Relaxed structures: Pt8Sn

In Pt8Sn, every Sn atom was replaced by Zr or Pb. Each began in the structure of Pt8Sn, and the atoms and the lattice relaxed within its symmetry.

Pt8Sn (I4/mmm), relaxed in SG4 (VASP):
{"group": "I4/mmm", "cell": {"a": 8.362, "c": 3.961}, "sites": [["Pt", "8h", 0.1668, 0.1668, 0.5], ["Pt", "8i", 0, 0.3338, 0], ["Sn", "2a", 0, 0, 0]]}

Pt8Zr (I4/mmm), relaxed in SG4 (VASP):
{"group": "I4/mmm", "cell": {"a": 8.379, "c": 3.943}, "sites": [["Pt", "8h", 0.1653, 0.1653, 0.5], ["Pt", "8i", 0, 0.3323, 0], ["Zr", "2a", 0, 0, 0]]}

Pt8Pb (I4/mmm), relaxed in PBEsol (VASP):
{"group": "I4/mmm", "cell": {"a": 8.432, "c": 3.993}, "sites": [["Pb", "2a", 0, 0, 0], ["Pt", "8h", 0.1696, 0.1696, 0.5], ["Pt", "8i", 0, 0.3362, 0]]}

Pt8Pb (I4/mmm), relaxed in SG4 (VASP):
{"group": "I4/mmm", "cell": {"a": 8.421, "c": 3.989}, "sites": [["Pb", "2a", 0, 0, 0], ["Pt", "8h", 0.1695, 0.1695, 0.5], ["Pt", "8i", 0, 0.3361, 0]]}
